Relaxed structures: GeSi2N4

One point defect at a time was put into GeSi2N4: N vacancy (site 4 of 4); N interstitial. The perfect cell has 28 atoms. Its lattice was held, and the atoms relaxed.

A neutral N vacancy (site 4 of 4) in GeSi2N4 (Cc), 28-atom cell, spin-polarized, relaxed in PBEsol (VASP):
27
Lattice="6.5375 0 -0.0058 0.0041 -4.666 -4.6582 0.0041 4.666 -4.6582" pbc="T T T"
N 1.849 -0.082 -7.259
N 6.457 -2.106 -7.03
N 4.695 0.289 -6.967
N 3.484 -2.267 -6.672
N 0.148 2.308 -6.689
Si 3.273 -0.577 -6.378
Si 5.741 1.147 -5.818
Ge 3.271 2.967 -5.264
Ge 0.025 -1.713 -5.227
N 0.265 0.095 -4.863
N 1.481 -2.703 -4.784
N 3.074 -0.27 -4.653
N 4.736 2.009 -4.718
N 6.265 4.358 -4.592
N 1.789 2.352 -4.374
N 5.065 -2.341 -4.342
Si 4.866 -4.053 -4.051
Si 1.721 0.648 -3.963
Si 4.086 -1.156 -3.52
Si 0.822 3.5 -3.502
Ge 1.624 -2.96 -2.968
Ge 4.924 1.716 -2.923
N 5.105 -0.091 -2.584
N 3.033 -1.945 -2.405
Si 6.502 -0.649 -1.663
Si 2.442 1.146 -1.348
N 3.458 0.105 -0.318

A neutral N interstitial in GeSi2N4 (Cc), 28-atom cell, spin-polarized, relaxed in PBEsol (VASP):
29
Lattice="6.5375 0 -0.0058 0.0041 -4.666 -4.6582 0.0041 4.666 -4.6582" pbc="T T T"
Si 4.927 0.588 -8.678
Ge 1.554 1.714 -7.543
N 1.814 -0.108 -7.299
N 6.436 -2.15 -7.064
N 4.677 0.239 -6.999
N 0.01 2.215 -6.685
N 3.548 -2.23 -6.637
Si 3.253 -0.573 -6.445
Si 5.632 1.077 -5.835
Si 2.651 -3.34 -5.69
Ge 6.527 -1.75 -5.275
Ge 3.242 2.961 -5.268
N 0.183 0.055 -5.014
N 1.457 -2.662 -4.681
N 3.043 -0.311 -4.741
N 4.691 1.991 -4.718
N 6.298 4.353 -4.644
N 1.74 2.313 -4.454
N 5.043 -2.37 -4.351
Si 1.639 0.562 -4.156
Si 4.006 -1.193 -3.556
Si 0.812 3.448 -3.531
Ge 4.898 1.683 -2.937
N 1.088 -0.324 -2.61
N 4.975 -0.128 -2.592
N 3.071 -2.069 -2.392
N 2.048 0.578 -2.433
Si 6.281 -0.796 -1.667
N 3.507 0.081 -0.209
